Relaxed structures: Ti4CuGaN2

One point defect at a time was put into Ti4CuGaN2: Ga-on-N antisite; Ti vacancy (site 1 of 2); Cu interstitial. The perfect cell has 32 atoms. Its lattice was held, and the atoms relaxed.

Ti4CuGaN2 (P-6m2), relaxed in PBEsol:
{"group": "P-6m2", "cell": {"a": 2.964, "c": 13.044}, "sites": [["Cu", "1a", 0, 0, 0], ["Ga", "1d", "1/3", "2/3", 0.5], ["N", "2i", "2/3", "1/3", 0.2467], ["Ti", "2g", 0, 0, 0.3345], ["Ti", "2h", "1/3", "2/3", 0.1591]]}

A neutral Ga-on-N antisite in Ti4CuGaN2 (P-6m2), 32-atom cell, relaxed in r2SCAN:
{"group": "P3m1", "cell": {"a": 5.969, "c": 13.109}, "sites": [["Cu", "1c", "2/3", "1/3", 0.9895], ["Cu", "3d", 0.1806, 0.3611, 0.9981], ["Ga", "1a", 0, 0, 0.2432], ["Ga", "1b", "1/3", "2/3", 0.5102], ["Ga", "3d", 0.3418, 0.1709, 0.5024], ["N", "1a", 0, 0, 0.7547], ["N", "3d", 0.5001, 0.0002, 0.7539], ["N", "3d", 0.5009, 0.0018, 0.2469], ["Ti", "1b", "1/3", "2/3", 0.1649], ["Ti", "1b", "1/3", "2/3", 0.8388], ["Ti", "1c", "2/3", "1/3", 0.332], ["Ti", "1c", "2/3", "1/3", 0.6684], ["Ti", "3d", 0.1656, 0.3312, 0.6657], ["Ti", "3d", 0.1815, 0.363, 0.3449], ["Ti", "3d", 0.332, 0.166, 0.8422], ["Ti", "3d", 0.367, 0.1835, 0.1453]]}

A neutral Ga-on-N antisite in Ti4CuGaN2 (P-6m2), 32-atom cell, relaxed in PBEsol:
{"group": "P3m1", "cell": {"a": 5.928, "c": 13.044}, "sites": [["Cu", "1c", "2/3", "1/3", 0.9887], ["Cu", "3d", 0.1794, 0.3589, 0.9983], ["Ga", "1a", 0, 0, 0.2421], ["Ga", "1b", "1/3", "2/3", 0.5104], ["Ga", "3d", 0.3396, 0.1698, 0.5025], ["N", "1a", 0, 0, 0.7547], ["N", "3d", 0.5, 0.0001, 0.754], ["N", "3d", 0.5008, 0.0015, 0.2472], ["Ti", "1b", "1/3", "2/3", 0.1652], ["Ti", "1b", "1/3", "2/3", 0.8392], ["Ti", "1c", "2/3", "1/3", 0.3319], ["Ti", "1c", "2/3", "1/3", 0.6686], ["Ti", "3d", 0.1658, 0.3316, 0.6665], ["Ti", "3d", 0.1816, 0.3633, 0.3447], ["Ti", "3d", 0.3321, 0.1661, 0.8417], ["Ti", "3d", 0.3697, 0.1849, 0.1451]]}

A neutral Ti vacancy (site 1 of 2) in Ti4CuGaN2 (P-6m2), 32-atom cell, relaxed in r2SCAN:
{"group": "P3m1", "cell": {"a": 5.969, "c": 13.109}, "sites": [["Cu", "1a", 0, 0, 0.0013], ["Cu", "3d", 0.0235, 0.5118, 0.0005], ["Ga", "1c", "2/3", "1/3", 0.4988], ["Ga", "3d", 0.1633, 0.3265, 0.4976], ["N", "1b", "1/3", "2/3", 0.2514], ["N", "1b", "1/3", "2/3", 0.7532], ["N", "3d", 0.3343, 0.1671, 0.7535], ["N", "3d", 0.3479, 0.174, 0.2436], ["Ti", "1a", 0, 0, 0.6668], ["Ti", "1c", "2/3", "1/3", 0.1485], ["Ti", "1c", "2/3", "1/3", 0.8431], ["Ti", "3d", 0.0003, 0.5001, 0.6654], ["Ti", "3d", 0.1637, 0.3273, 0.1661], ["Ti", "3d", 0.1667, 0.3335, 0.8413], ["Ti", "3d", 0.5035, 0.007, 0.333]]}

A neutral Ti vacancy (site 1 of 2) in Ti4CuGaN2 (P-6m2), 32-atom cell, relaxed in PBEsol:
{"group": "P3m1", "cell": {"a": 5.928, "c": 13.044}, "sites": [["Cu", "1a", 0, 0, 0.0016], ["Cu", "3d", 0.0243, 0.5122, 0.0004], ["Ga", "1c", "2/3", "1/3", 0.4986], ["Ga", "3d", 0.1637, 0.3273, 0.4974], ["N", "1b", "1/3", "2/3", 0.251], ["N", "1b", "1/3", "2/3", 0.7533], ["N", "3d", 0.3344, 0.1672, 0.7536], ["N", "3d", 0.3465, 0.1732, 0.2439], ["Ti", "1a", 0, 0, 0.6672], ["Ti", "1c", "2/3", "1/3", 0.149], ["Ti", "1c", "2/3", "1/3", 0.8427], ["Ti", "3d", 0.1638, 0.3277, 0.1663], ["Ti", "3d", 0.1665, 0.3331, 0.8409], ["Ti", "3d", 0.5, 0, 0.6658], ["Ti", "3d", 0.5034, 0.0068, 0.3323]]}

A neutral Cu interstitial in Ti4CuGaN2 (P-6m2), 32-atom cell, relaxed in r2SCAN (doubtful: the result may have an error that comes from the set-up or the analysis):
{"group": "P-6", "cell": {"a": 5.969, "c": 13.109}, "sites": [["Cu", "1a", 0, 0, 0], ["Cu", "1c", "1/3", "2/3", 0], ["Cu", "3j", 0.4438, 0.0946, 0], ["Ga", "1f", "2/3", "1/3", 0.5], ["Ga", "3k", 0.165, 0.3324, 0.5], ["N", "2h", "1/3", "2/3", 0.2484], ["N", "6l", 0.3316, 0.1631, 0.2491], ["Ti", "2g", 0, 0, 0.3354], ["Ti", "2i", "2/3", "1/3", 0.1669], ["Ti", "6l", 0.0018, 0.501, 0.3361], ["Ti", "6l", 0.1587, 0.8261, 0.1586]]}

A neutral Cu interstitial in Ti4CuGaN2 (P-6m2), 32-atom cell, relaxed in PBEsol (doubtful: the result may have an error that comes from the set-up or the analysis):
{"group": "P-6", "cell": {"a": 5.928, "c": 13.044}, "sites": [["Cu", "1a", 0, 0, 0], ["Cu", "1c", "1/3", "2/3", 0], ["Cu", "3j", 0.441, 0.0969, 0], ["Ga", "1f", "2/3", "1/3", 0.5], ["Ga", "3k", 0.1651, 0.3327, 0.5], ["N", "2h", "1/3", "2/3", 0.2479], ["N", "6l", 0.3315, 0.1628, 0.249], ["Ti", "2g", 0, 0, 0.335], ["Ti", "2i", "2/3", "1/3", 0.1671], ["Ti", "6l", 0.0018, 0.5012, 0.3355], ["Ti", "6l", 0.1582, 0.8259, 0.1588]]}
